CaNi2AlIn (I-4m2)

This crystal was built from CaNi2Ga2 (I4/mmm) by replacing 50% of the Ga by Al in an ordered pattern, then replacing Ga by In.

How was it computed?
r2SCAN: meta-GGA DFT (VASP), gave the structure
HSE06: hybrid DFT (VASP), at the r2SCAN geometry
MACE-MPA-0: machine-learned potential, relaxed for itself
HSEsol: hybrid DFT (VASP), at the r2SCAN geometry

Computing times, on virtual CPUs of a shared Intel Xeon server
Method | k-points | One run
r2SCAN (VASP) | 10×10×10 | not given
r2SCAN (GPAW) | 10×10×10 | 4.4 min on 8 CPUs
LAK (VASP) | 10×10×10 | not given
HSE06 (VASP) | 8×8×8 | not given
HSEsol (VASP) | 8×8×8 | not given
MACE-MPA-0 | n/a | under 1 s on 1 CPU
One run is the wall time to compute the 5-atom cell from scratch, at fixed geometry with those k-points, plus any analysis of its bands, orbitals and charges, which differs between methods. HSE06 (VASP) takes its exact exchange from every second k-point along each axis. HSEsol (VASP) takes its exact exchange from every second k-point along each axis.

The properties listed below are for a state with no moment on Ni. HSE06 tends to make a metal's bands too wide and its moments too large, so a GGA is often nearer to measurement. HSEsol tends to make a metal's bands too wide and its moments too large, so a GGA is often nearer to measurement. HSEsol is HSE06's screened hybrid on PBEsol in place of PBE. The density of states is a broadened average over interpolated bands, and can be 20% or more from the value at the Fermi level itself.

Where are the atoms?
The crystal is tetragonal (I-4m2). Its primitive cell in POSCAR format:
CaNi2AlIn
1.0
0 4.1858 0
-4.1858 0 0
2.0929 -2.0929 5.1807
Ca Ni Al In
1 2 1 1
Direct
0 0 0
0.3896 0.3896 0.7792
0.6104 0.6104 0.2208
0.75 0.25 0.5
0.25 0.75 0.5

What is known of its stability?
At 0 K, MACE-MPA-0 finds no imaginary vibration in a supercell of 40 atoms.

What does the calculation predict?
Property | Method and value
Formation energy (eV/atom) | r2SCAN gives −0.288, MACE-MPA-0 gives −0.268
Volume per atom (Å³) | r2SCAN gives 18.15, MACE-MPA-0 gives 18.65
Bulk modulus (GPa) | MACE-MPA-0 gives 69
Density of states at E_F (states/eV per atom) | r2SCAN gives 0.57, HSE06 gives 0.42, HSEsol gives 0.42

It has no band gap in r2SCAN, and the states at the Fermi level are mainly Ni d. It has none in HSE06 or HSEsol either.